Orthorhombic SnTiO2Se from first principles

This crystal was derived from PbTiO2Se (Pmm2; itself made from PbTiO3 by substitution) by replacing Pb by Sn.

Method
We optimised the atoms and lattice with plane-wave PBEsol in Quantum ESPRESSO, keeping the symmetry. For comparison we relaxed it with the machine-learned potential SevenNet-0.

Computing times, on virtual CPUs of a shared server
Method | k-points | One run
PBEsol (Quantum ESPRESSO) | 5×7×5 | 3.7 min on 1 CPU
revTPSS (VASP) | 5×7×5 | not given
HSEsol (VASP) | 3×4×3 | not given
SevenNet-0 | n/a | under 1 s on 1 CPU
One run is the wall time to compute the 5-atom cell from scratch, at fixed geometry with those k-points, plus any analysis of its bands, orbitals and charges, which differs between methods.

A machine-learned potential finds that this structure, once disturbed, distorts and gains at least 92 meV per atom.

Properties
Method | Formation energy (eV/atom) | Volume per atom (Å³)
PBEsol | −1.663 | 17.23
SevenNet-0 | −1.648 | 17.98

It has no band gap in PBEsol. Local-orbital PBE in the program CP2K disagrees on the band gap, giving 0.47 eV.

Stability
At 0 K, SevenNet-0 finds it unstable, with imaginary vibration at the zone centre (down to 121i cm⁻¹).

Structure
The crystal is orthorhombic (Pmm2). Its primitive cell in POSCAR format:
SnTiO2Se
1.0
5.0741 0 0
0 3.662 0
0 0 4.6354
O Ti Se Sn
2 1 1 1
Direct
0.5 0 0.4984
0.5 0.5 0.9798
0.5 0.5 0.6106
0 0.5 0.5153
0 0 0.0861

Ti has 3 O at 1.71 to 1.90 and 2 Se at 2.58 Å.